Relaxed structures: Pt5SSe8Te

Biaxial strain was applied to Pt5SSe8Te in the (0001) plane. Positive strain is tensile. The atoms and the rest of the lattice relaxed, so that the only stress is the imposed one.

Pt5SSe8Te (P3m1), relaxed in rev-vdW-DF2 (VASP):
{"group": "P3m1", "cell": {"a": 3.796, "c": 24.81}, "sites": [["Pt", "1a", 0, 0, 0.0041], ["Pt", "1a", 0, 0, 0.2031], ["Pt", "1a", 0, 0, 0.4016], ["Pt", "1a", 0, 0, 0.5903], ["Pt", "1a", 0, 0, 0.8046], ["S", "1b", "1/3", "2/3", 0.4478], ["Se", "1b", "1/3", "2/3", 0.056], ["Se", "1b", "1/3", "2/3", 0.255], ["Se", "1b", "1/3", "2/3", 0.642], ["Se", "1b", "1/3", "2/3", 0.8585], ["Se", "1c", "2/3", "1/3", 0.1511], ["Se", "1c", "2/3", "1/3", 0.3505], ["Se", "1c", "2/3", "1/3", 0.5381], ["Se", "1c", "2/3", "1/3", 0.9521], ["Te", "1c", "2/3", "1/3", 0.7453]]}

Pt5SSe8Te (P3m1), -1% biaxial strain in the (0001) plane, relaxed in r2SCAN+D3(BJ) (VASP) (doubtful):
{"group": "P3m1", "cell": {"a": 3.707, "c": 26.632}, "sites": [["Pt", "1a", 0, 0, 0.0046], ["Pt", "1a", 0, 0, 0.2024], ["Pt", "1a", 0, 0, 0.4008], ["Pt", "1a", 0, 0, 0.5872], ["Pt", "1a", 0, 0, 0.8083], ["S", "1b", "1/3", "2/3", 0.4446], ["Se", "1b", "1/3", "2/3", 0.0538], ["Se", "1b", "1/3", "2/3", 0.2515], ["Se", "1b", "1/3", "2/3", 0.6365], ["Se", "1b", "1/3", "2/3", 0.8591], ["Se", "1c", "2/3", "1/3", 0.1532], ["Se", "1c", "2/3", "1/3", 0.3524], ["Se", "1c", "2/3", "1/3", 0.5382], ["Se", "1c", "2/3", "1/3", 0.9555], ["Te", "1c", "2/3", "1/3", 0.7518]]}

Pt5SSe8Te (P3m1), -1% biaxial strain in the (0001) plane, relaxed in rev-vdW-DF2 (VASP):
{"group": "P3m1", "cell": {"a": 3.759, "c": 25.258}, "sites": [["Pt", "1a", 0, 0, 0.004], ["Pt", "1a", 0, 0, 0.2027], ["Pt", "1a", 0, 0, 0.4015], ["Pt", "1a", 0, 0, 0.5896], ["Pt", "1a", 0, 0, 0.8058], ["S", "1b", "1/3", "2/3", 0.4477], ["Se", "1b", "1/3", "2/3", 0.0558], ["Se", "1b", "1/3", "2/3", 0.2546], ["Se", "1b", "1/3", "2/3", 0.6413], ["Se", "1b", "1/3", "2/3", 0.8594], ["Se", "1c", "2/3", "1/3", 0.1509], ["Se", "1c", "2/3", "1/3", 0.3505], ["Se", "1c", "2/3", "1/3", 0.5376], ["Se", "1c", "2/3", "1/3", 0.9521], ["Te", "1c", "2/3", "1/3", 0.7464]]}

Pt5SSe8Te (P3m1), +1% biaxial strain in the (0001) plane, relaxed in r2SCAN+D3(BJ) (VASP) (doubtful):
{"group": "P3m1", "cell": {"a": 3.782, "c": 25.408}, "sites": [["Pt", "1a", 0, 0, 0.0039], ["Pt", "1a", 0, 0, 0.2025], ["Pt", "1a", 0, 0, 0.4013], ["Pt", "1a", 0, 0, 0.5897], ["Pt", "1a", 0, 0, 0.806], ["S", "1b", "1/3", "2/3", 0.4459], ["Se", "1b", "1/3", "2/3", 0.0538], ["Se", "1b", "1/3", "2/3", 0.2524], ["Se", "1b", "1/3", "2/3", 0.6395], ["Se", "1b", "1/3", "2/3", 0.8578], ["Se", "1c", "2/3", "1/3", 0.1525], ["Se", "1c", "2/3", "1/3", 0.3522], ["Se", "1c", "2/3", "1/3", 0.5396], ["Se", "1c", "2/3", "1/3", 0.9539], ["Te", "1c", "2/3", "1/3", 0.749]]}

Pt5SSe8Te (P3m1), +1% biaxial strain in the (0001) plane, relaxed in rev-vdW-DF2 (VASP):
{"group": "P3m1", "cell": {"a": 3.835, "c": 24.425}, "sites": [["Pt", "1a", 0, 0, 0.0041], ["Pt", "1a", 0, 0, 0.2032], ["Pt", "1a", 0, 0, 0.4016], ["Pt", "1a", 0, 0, 0.5906], ["Pt", "1a", 0, 0, 0.8041], ["S", "1b", "1/3", "2/3", 0.4477], ["Se", "1b", "1/3", "2/3", 0.056], ["Se", "1b", "1/3", "2/3", 0.2552], ["Se", "1b", "1/3", "2/3", 0.6422], ["Se", "1b", "1/3", "2/3", 0.8579], ["Se", "1c", "2/3", "1/3", 0.1513], ["Se", "1c", "2/3", "1/3", 0.3506], ["Se", "1c", "2/3", "1/3", 0.5384], ["Se", "1c", "2/3", "1/3", 0.9522], ["Te", "1c", "2/3", "1/3", 0.7449]]}

Pt5SSe8Te (P3m1), +2% biaxial strain in the (0001) plane, relaxed in r2SCAN+D3(BJ) (VASP):
{"group": "P3m1", "cell": {"a": 3.819, "c": 24.846}, "sites": [["Pt", "1a", 0, 0, 0.0036], ["Pt", "1a", 0, 0, 0.2027], ["Pt", "1a", 0, 0, 0.4016], ["Pt", "1a", 0, 0, 0.5908], ["Pt", "1a", 0, 0, 0.8046], ["S", "1b", "1/3", "2/3", 0.4466], ["Se", "1b", "1/3", "2/3", 0.0539], ["Se", "1b", "1/3", "2/3", 0.253], ["Se", "1b", "1/3", "2/3", 0.6409], ["Se", "1b", "1/3", "2/3", 0.8569], ["Se", "1c", "2/3", "1/3", 0.1523], ["Se", "1c", "2/3", "1/3", 0.3522], ["Se", "1c", "2/3", "1/3", 0.5402], ["Se", "1c", "2/3", "1/3", 0.9534], ["Te", "1c", "2/3", "1/3", 0.7473]]}

Pt5SSe8Te (P3m1), +2% biaxial strain in the (0001) plane, relaxed in rev-vdW-DF2 (VASP):
{"group": "P3m1", "cell": {"a": 3.873, "c": 24.082}, "sites": [["Pt", "1a", 0, 0, 0.0042], ["Pt", "1a", 0, 0, 0.2034], ["Pt", "1a", 0, 0, 0.4016], ["Pt", "1a", 0, 0, 0.5908], ["Pt", "1a", 0, 0, 0.8036], ["S", "1b", "1/3", "2/3", 0.4476], ["Se", "1b", "1/3", "2/3", 0.056], ["Se", "1b", "1/3", "2/3", 0.2552], ["Se", "1b", "1/3", "2/3", 0.6422], ["Se", "1b", "1/3", "2/3", 0.8575], ["Se", "1c", "2/3", "1/3", 0.1516], ["Se", "1c", "2/3", "1/3", 0.3507], ["Se", "1c", "2/3", "1/3", 0.5386], ["Se", "1c", "2/3", "1/3", 0.9524], ["Te", "1c", "2/3", "1/3", 0.7446]]}

Pt5SSe8Te (P3m1), +2% biaxial strain in the (0001) plane, other dimensions held, relaxed in r2SCAN+D3(BJ) (VASP) (doubtful):
{"group": "P3m1", "cell": {"a": 3.819, "c": 26.01}, "sites": [["Pt", "1a", 0, 0, 0.0046], ["Pt", "1a", 0, 0, 0.2026], ["Pt", "1a", 0, 0, 0.4006], ["Pt", "1a", 0, 0, 0.5879], ["Pt", "1a", 0, 0, 0.8074], ["S", "1b", "1/3", "2/3", 0.4437], ["Se", "1b", "1/3", "2/3", 0.0529], ["Se", "1b", "1/3", "2/3", 0.2509], ["Se", "1b", "1/3", "2/3", 0.6361], ["Se", "1b", "1/3", "2/3", 0.8576], ["Se", "1c", "2/3", "1/3", 0.1543], ["Se", "1c", "2/3", "1/3", 0.3533], ["Se", "1c", "2/3", "1/3", 0.5395], ["Se", "1c", "2/3", "1/3", 0.9563], ["Te", "1c", "2/3", "1/3", 0.7523]]}

Pt5SSe8Te (P3m1), +2% biaxial strain in the (0001) plane, other dimensions held, relaxed in rev-vdW-DF2 (VASP):
{"group": "P3m1", "cell": {"a": 3.873, "c": 24.799}, "sites": [["Pt", "1a", 0, 0, 0.004], ["Pt", "1a", 0, 0, 0.2032], ["Pt", "1a", 0, 0, 0.4017], ["Pt", "1a", 0, 0, 0.5906], ["Pt", "1a", 0, 0, 0.804], ["S", "1b", "1/3", "2/3", 0.4467], ["Se", "1b", "1/3", "2/3", 0.0546], ["Se", "1b", "1/3", "2/3", 0.2538], ["Se", "1b", "1/3", "2/3", 0.641], ["Se", "1b", "1/3", "2/3", 0.8567], ["Se", "1c", "2/3", "1/3", 0.1525], ["Se", "1c", "2/3", "1/3", 0.3519], ["Se", "1c", "2/3", "1/3", 0.5397], ["Se", "1c", "2/3", "1/3", 0.9533], ["Te", "1c", "2/3", "1/3", 0.7463]]}
